Relaxed structures: Cu4Ag2GaSn

Biaxial strain was applied to Cu4Ag2GaSn in the (010) plane. Positive strain is tensile. Indices refer to the conventional cell of the ordered crystal (Amm2). The atoms and the rest of the lattice relaxed, so that the only stress is the imposed one.

Cu4Ag2GaSn (Amm2), relaxed in PBEsol:
{"group": "Amm2", "cell": {"a": 4.256, "b": 6.177, "c": 8.812}, "sites": [["Ag", "2a", 0, 0, 0.5416], ["Ag", "2b", 0.5, 0, 0.7885], ["Cu", "4d", 0, 0.2065, 0.2653], ["Cu", "4e", 0.5, 0.2207, 0.0711], ["Ga", "2b", 0.5, 0, 0.3347], ["Sn", "2a", 0, 0, 0.9958]]}

Cu4Ag2GaSn (Amm2), -2% biaxial strain in the (010) plane, relaxed in r2SCAN:
{"group": "Amm2", "cell": {"a": 4.198, "b": 6.436, "c": 8.7}, "sites": [["Ag", "2a", 0, 0, 0.546], ["Ag", "2b", 0.5, 0, 0.7831], ["Cu", "4d", 0, 0.2024, 0.2674], ["Cu", "4e", 0.5, 0.2188, 0.0695], ["Ga", "2b", 0.5, 0, 0.3354], ["Sn", "2a", 0, 0, 0.9949]]}

Cu4Ag2GaSn (Amm2), -2% biaxial strain in the (010) plane, relaxed in PBEsol:
{"group": "Amm2", "cell": {"a": 4.171, "b": 6.398, "c": 8.636}, "sites": [["Ag", "2a", 0, 0, 0.5461], ["Ag", "2b", 0.5, 0, 0.7833], ["Cu", "4d", 0, 0.2025, 0.2669], ["Cu", "4e", 0.5, 0.2187, 0.0696], ["Ga", "2b", 0.5, 0, 0.3375], ["Sn", "2a", 0, 0, 0.9935]]}

Cu4Ag2GaSn (Amm2), -1% biaxial strain in the (010) plane, relaxed in r2SCAN:
{"group": "Amm2", "cell": {"a": 4.241, "b": 6.333, "c": 8.789}, "sites": [["Ag", "2a", 0, 0, 0.5444], ["Ag", "2b", 0.5, 0, 0.7849], ["Cu", "4d", 0, 0.2036, 0.2666], ["Cu", "4e", 0.5, 0.2188, 0.0704], ["Ga", "2b", 0.5, 0, 0.3346], ["Sn", "2a", 0, 0, 0.9955]]}

Cu4Ag2GaSn (Amm2), -1% biaxial strain in the (010) plane, relaxed in PBEsol:
{"group": "Amm2", "cell": {"a": 4.214, "b": 6.294, "c": 8.724}, "sites": [["Ag", "2a", 0, 0, 0.4558], ["Ag", "2b", 0.5, 0, 0.2147], ["Cu", "4d", 0, 0.2039, 0.734], ["Cu", "4e", 0.5, 0.2188, 0.9295], ["Ga", "2b", 0.5, 0, 0.6634], ["Sn", "2a", 0, 0, 0.0059]]}

Cu4Ag2GaSn (Amm2), +1% biaxial strain in the (010) plane, relaxed in r2SCAN:
{"group": "Amm2", "cell": {"a": 4.326, "b": 6.118, "c": 8.966}, "sites": [["Ag", "2a", 0, 0, 0.5392], ["Ag", "2b", 0.5, 0, 0.791], ["Cu", "4d", 0, 0.2085, 0.2647], ["Cu", "4e", 0.5, 0.2224, 0.072], ["Ga", "2b", 0.5, 0, 0.3317], ["Sn", "2a", 0, 0, 0.998]]}

Cu4Ag2GaSn (Amm2), +1% biaxial strain in the (010) plane, relaxed in PBEsol:
{"group": "Amm2", "cell": {"a": 4.299, "b": 6.076, "c": 8.901}, "sites": [["Ag", "2a", 0, 0, 0.4614], ["Ag", "2b", 0.5, 0, 0.2081], ["Cu", "4d", 0, 0.2092, 0.7359], ["Cu", "4e", 0.5, 0.2229, 0.9279], ["Ga", "2b", 0.5, 0, 0.6667], ["Sn", "2a", 0, 0, 0.003]]}

Cu4Ag2GaSn (Amm2), +2% biaxial strain in the (010) plane, relaxed in r2SCAN:
{"group": "Amm2", "cell": {"a": 4.369, "b": 6.003, "c": 9.055}, "sites": [["Ag", "2a", 0, 0, 0.5351], ["Ag", "2b", 0.5, 0, 0.7955], ["Cu", "4d", 0, 0.2124, 0.2634], ["Cu", "4e", 0.5, 0.226, 0.0732], ["Ga", "2b", 0.5, 0, 0.3296], ["Sn", "2a", 0, 0, 0.9999]]}

Cu4Ag2GaSn (Amm2), +2% biaxial strain in the (010) plane, relaxed in PBEsol:
{"group": "Amm2", "cell": {"a": 4.341, "b": 5.953, "c": 8.989}, "sites": [["Ag", "2a", 0, 0, 0.5337], ["Ag", "2b", 0.5, 0, 0.7972], ["Cu", "4d", 0, 0.2138, 0.2626], ["Cu", "4e", 0.5, 0.2273, 0.0736], ["Ga", "2b", 0.5, 0, 0.3308], ["Sn", "2a", 0, 0, 0.9992]]}

Cu4Ag2GaSn (Amm2), +2% biaxial strain in the (010) plane, other dimensions held, relaxed in r2SCAN:
{"group": "Amm2", "cell": {"a": 4.369, "b": 6.219, "c": 9.055}, "sites": [["Ag", "2a", 0, 0, 0.5402], ["Ag", "2b", 0.5, 0, 0.7888], ["Cu", "4d", 0, 0.2058, 0.2639], ["Cu", "4e", 0.5, 0.2186, 0.0738], ["Ga", "2b", 0.5, 0, 0.3331], ["Sn", "2a", 0, 0, 0.996]]}

Cu4Ag2GaSn (Amm2), +2% biaxial strain in the (010) plane, other dimensions held, relaxed in PBEsol:
{"group": "Amm2", "cell": {"a": 4.341, "b": 6.177, "c": 8.989}, "sites": [["Ag", "2a", 0, 0, 0.4604], ["Ag", "2b", 0.5, 0, 0.21], ["Cu", "4d", 0, 0.2068, 0.7366], ["Cu", "4e", 0.5, 0.2199, 0.9265], ["Ga", "2b", 0.5, 0, 0.6652], ["Sn", "2a", 0, 0, 0.0049]]}
